Relaxed structures: GaAl2As2Sb

In GaAl2As2Sb, every Sb atom was replaced by P or Bi. Each began in the structure of GaAl2As2Sb, and the atoms and the lattice relaxed within its symmetry.

GaAl2As2Bi (I-4m2), relaxed in PBEsol (Quantum ESPRESSO):
{"group": "I-4m2", "cell": {"a": 4.161, "c": 17.72}, "sites": [["Al", "4e", 0, 0, 0.3452], ["As", "4f", 0, 0.5, 0.0776], ["Bi", "2d", 0, 0.5, 0.75], ["Ga", "2a", 0, 0, 0]]}

GaAl2As2Bi (I-4m2), relaxed in LDA (GPAW):
{"group": "I-4m2", "cell": {"a": 4.13, "c": 17.583}, "sites": [["Al", "4e", 0, 0, 0.3449], ["As", "4f", 0, 0.5, 0.0779], ["Bi", "2d", 0, 0.5, 0.75], ["Ga", "2a", 0, 0, 0]]}

GaAl2As2Bi (I-4m2), held on the lattice of GaAl2As2Sb, relaxed in r2SCAN (VASP):
{"group": "I-4m2", "cell": {"a": 4.132, "c": 17.549}, "sites": [["Al", "4e", 0, 0, 0.3451], ["As", "4f", 0, 0.5, 0.0779], ["Bi", "2d", 0, 0.5, 0.75], ["Ga", "2a", 0, 0, 0]]}

GaAl2As2Bi (I-4m2), held on the lattice of GaAl2As2Sb, relaxed in PBEsol (Quantum ESPRESSO):
{"group": "I-4m2", "cell": {"a": 4.124, "c": 17.506}, "sites": [["Al", "4e", 0, 0, 0.3454], ["As", "4f", 0, 0.5, 0.0776], ["Bi", "2d", 0, 0.5, 0.75], ["Ga", "2a", 0, 0, 0]]}
